Ba2FeAl6O12 (R-3)

The starting structure is that of Ba2MnB6O12 (R-3), with Mn replaced by Fe, and B replaced by Al.

Method
VASP relaxed the atoms and the lattice in PBE+U, with PBE PAW potentials (O, Al, Fe_pv, Ba_sv_GW), a 520 eV cutoff, Gaussian smearing of 0.05 eV, U = 5.3 eV on Fe d and 4×4×4 k-points along the computed cell's own vectors. r2SCAN was run once at that geometry, with no U, from the same starting spins. The spins are collinear and spin–orbit coupling is left out, so no moment has an orbital part. An atom's moment is the part within a sphere round it, so the atoms' moments needn't add up to the cell's. In a test, such moments on V to Ni lay typically 0.2 to 0.4 μB from measured ordered moments.

Computing times, on virtual CPUs of a shared Intel Xeon server
Method | k-points | Work | Runs | Total CPU time
PBE+U (VASP) | 4×4×4 | 1 cell of 21 atoms, relaxed | 10 | 1.9 h
r2SCAN (VASP) | 4×4×4 | 1 cell of 21 atoms, fixed geometry | 1 | 45 min
A total includes any relaxation, mostly from another method's geometry, and further runs for band edges, spin states, other properties or references, whose cells and meshes can differ.

A machine-learned potential finds that the relaxed structure, once disturbed, distorts and gains about 129 meV per atom or more. The atoms moved far, or the cell changed much in shape, as it relaxed. So its bonds may not be those of the starting structure. The PBE+U formation energy is against the pure elements, each relaxed by the same method but with no U on Fe. It includes the fitted corrections of Wang et al. (2021) that the Materials Project uses: −0.687 eV for each O and −2.256 eV for each Fe. In a test on known compounds, such values lay typically 0.05 eV per atom from measured enthalpies, and over 0.18 in one case of ten. It doesn't show whether the crystal is stable against other compounds.

Structure
The crystal is trigonal (R-3). Its 21-atom cell in fractional coordinates:
a, b, c = 7.16, 7.16, 7.16 Å; α, β, γ = 70.48°, 70.48°, 70.48°
O 0.6936 0.1152 0.9433
O 0.9433 0.6936 0.1152
O 0.1152 0.9433 0.6936
O 0.3064 0.8848 0.0567
O 0.0567 0.3064 0.8848
O 0.8848 0.0567 0.3064
O 0.7936 0.3975 0.4962
O 0.4962 0.7936 0.3975
O 0.3975 0.4962 0.7936
O 0.2064 0.6025 0.5038
O 0.5038 0.2064 0.6025
O 0.6025 0.5038 0.2064
Al 0.6333 0.3061 0.7421
Al 0.7421 0.6333 0.3061
Al 0.3061 0.7421 0.6333
Al 0.3667 0.6939 0.2579
Al 0.2579 0.3667 0.6939
Al 0.6939 0.2579 0.3667
Fe 0 0 0
Ba 0.2044 0.2044 0.2044
Ba 0.7956 0.7956 0.7956

Spin moments in μB, in the same order of atoms:
PBE+U: 0.02 0.02 0.02 0.02 0.02 0.02 0.00 0.00 0.00 0.00 0.00 0.00 0.00 0.00 0.00 0.00 0.00 0.00 3.77 0.00 0.00
r2SCAN: 0.03 0.03 0.03 0.03 0.03 0.03 0.00 0.00 0.00 0.00 0.00 0.00 0.00 0.00 0.00 0.00 0.00 0.00 3.71 0.00 0.00

Results
Property | Method and value
Net spin moment of the 21-atom cell | PBE+U gives 4.00 μB, r2SCAN gives 4.03 μB
Formation energy | PBE+U gives −2.911 eV/atom
Volume | PBE+U gives 15.03 Å³ per atom

In PBE+U the state given has parallel spins, and a gap at the computed k-points. Its spins started with sizes of 5 μB on Fe. The crystal was relaxed from a start with parallel spins. No other order was tried, so the true one is left open. The relaxation kept the symmetry of the atoms and their starting spins. Any distortions of under 0.02 Å were then averaged out.